Relaxed structures: Ba5Ag

In Ba5Ag, one Ag atom in 4 was replaced by Mg or Pt. All runs used one cell of 24 atoms, in which the atoms and the lattice relaxed.

Ba5Ag (P4/mmm), relaxed in PBEsol (our DFT code):
{"group": "P4/mmm", "cell": {"a": 4.143, "c": 17.03}, "sites": [["Ag", "1d", 0.5, 0.5, 0.5], ["Ba", "1a", 0, 0, 0], ["Ba", "2g", 0, 0, 0.3898], ["Ba", "2h", 0.5, 0.5, 0.1924]]}

Ba5Ag (P4/mmm), relaxed in MS-PBEl (VASP):
{"group": "P4/mmm", "cell": {"a": 4.293, "c": 18.255}, "sites": [["Ag", "1d", 0.5, 0.5, 0.5], ["Ba", "1a", 0, 0, 0], ["Ba", "2g", 0, 0, 0.3941], ["Ba", "2h", 0.5, 0.5, 0.1963]]}

Ba5Ag (P4/mmm), relaxed in HSE06 (our DFT code):
{"group": "P4/mmm", "cell": {"a": 4.32, "c": 18.075}, "sites": [["Ag", "1d", 0.5, 0.5, 0.5], ["Ba", "1a", 0, 0, 0], ["Ba", "2g", 0, 0, 0.392], ["Ba", "2h", 0.5, 0.5, 0.1962]]}

Mg substituting for Ag in Ba5Ag (P4/mmm), 1 in 4, relaxed in r2SCAN (our DFT code):
{"group": "I4/mmm", "cell": {"a": 8.571, "c": 36.434}, "sites": [["Ag", "2a", 0, 0, 0], ["Ag", "4c", 0, 0.5, 0], ["Ba", "4e", 0, 0, 0.153], ["Ba", "4e", 0, 0, 0.3502], ["Ba", "8f", 0.25, 0.25, 0.25], ["Ba", "8g", 0, 0.5, 0.1526], ["Ba", "16m", 0.2438, 0.2438, 0.0537], ["Mg", "2b", 0, 0, 0.5]]}

Mg substituting for Ag in Ba5Ag (P4/mmm), 1 in 4, relaxed in PBEsol (our DFT code):
{"group": "I4/mmm", "cell": {"a": 8.374, "c": 33.918}, "sites": [["Ag", "2a", 0, 0, 0], ["Ag", "4c", 0, 0.5, 0], ["Ba", "4e", 0, 0, 0.1557], ["Ba", "4e", 0, 0, 0.3477], ["Ba", "8f", 0.25, 0.25, 0.25], ["Ba", "8g", 0, 0.5, 0.1547], ["Ba", "16m", 0.2429, 0.2429, 0.0564], ["Mg", "2b", 0, 0, 0.5]]}

Mg substituting for Ag in Ba5Ag (P4/mmm), 1 in 4, relaxed in MS-PBEl (VASP):
{"group": "I4/mmm", "cell": {"a": 8.69, "c": 36.356}, "sites": [["Ag", "2a", 0, 0, 0], ["Ag", "4c", 0, 0.5, 0], ["Ba", "4e", 0, 0, 0.1534], ["Ba", "4e", 0, 0, 0.3497], ["Ba", "8f", 0.25, 0.25, 0.25], ["Ba", "8g", 0, 0.5, 0.1529], ["Ba", "16m", 0.2438, 0.2438, 0.0541], ["Mg", "2b", 0, 0, 0.5]]}

Mg substituting for Ag in Ba5Ag (P4/mmm), 1 in 4, relaxed in HSE06 (our DFT code):
{"group": "I4/mmm", "cell": {"a": 8.735, "c": 36.006}, "sites": [["Ag", "2a", 0, 0, 0], ["Ag", "4c", 0, 0.5, 0], ["Ba", "4e", 0, 0, 0.1535], ["Ba", "4e", 0, 0, 0.3492], ["Ba", "8f", 0.25, 0.25, 0.25], ["Ba", "8g", 0, 0.5, 0.153], ["Ba", "16m", 0.245, 0.245, 0.0551], ["Mg", "2b", 0, 0, 0.5]]}

Pt substituting for Ag in Ba5Ag (P4/mmm), 1 in 4, relaxed in r2SCAN (our DFT code):
{"group": "I4/mmm", "cell": {"a": 8.376, "c": 36.662}, "sites": [["Ag", "2a", 0, 0, 0], ["Ag", "4c", 0, 0.5, 0], ["Ba", "4e", 0, 0, 0.1494], ["Ba", "4e", 0, 0, 0.3478], ["Ba", "8f", 0.25, 0.25, 0.25], ["Ba", "8g", 0, 0.5, 0.1507], ["Ba", "16m", 0.2406, 0.2406, 0.4491], ["Pt", "2b", 0, 0, 0.5]]}

Pt substituting for Ag in Ba5Ag (P4/mmm), 1 in 4, relaxed in PBEsol (our DFT code):
{"group": "I4/mmm", "cell": {"a": 8.209, "c": 34.081}, "sites": [["Ag", "2a", 0, 0, 0], ["Ag", "4c", 0, 0.5, 0], ["Ba", "4e", 0, 0, 0.1517], ["Ba", "4e", 0, 0, 0.3452], ["Ba", "8f", 0.25, 0.25, 0.25], ["Ba", "8g", 0, 0.5, 0.1531], ["Ba", "16m", 0.2406, 0.2406, 0.4464], ["Pt", "2b", 0, 0, 0.5]]}

Pt substituting for Ag in Ba5Ag (P4/mmm), 1 in 4, relaxed in MS-PBEl (VASP):
{"group": "I4/mmm", "cell": {"a": 8.477, "c": 36.572}, "sites": [["Ag", "2a", 0, 0, 0], ["Ag", "4c", 0, 0.5, 0], ["Ba", "4e", 0, 0, 0.1498], ["Ba", "4e", 0, 0, 0.3473], ["Ba", "8f", 0.25, 0.25, 0.25], ["Ba", "8g", 0, 0.5, 0.1511], ["Ba", "16m", 0.2397, 0.2397, 0.4488], ["Pt", "2b", 0, 0, 0.5]]}

Pt substituting for Ag in Ba5Ag (P4/mmm), 1 in 4, relaxed in HSE06 (our DFT code):
{"group": "I4/mmm", "cell": {"a": 8.517, "c": 36.314}, "sites": [["Ag", "2a", 0, 0, 0], ["Ag", "4c", 0, 0.5, 0], ["Ba", "4e", 0, 0, 0.1498], ["Ba", "4e", 0, 0, 0.3472], ["Ba", "8f", 0.25, 0.25, 0.25], ["Ba", "8g", 0, 0.5, 0.1511], ["Ba", "16m", 0.2395, 0.2395, 0.448], ["Pt", "2b", 0, 0, 0.5]]}
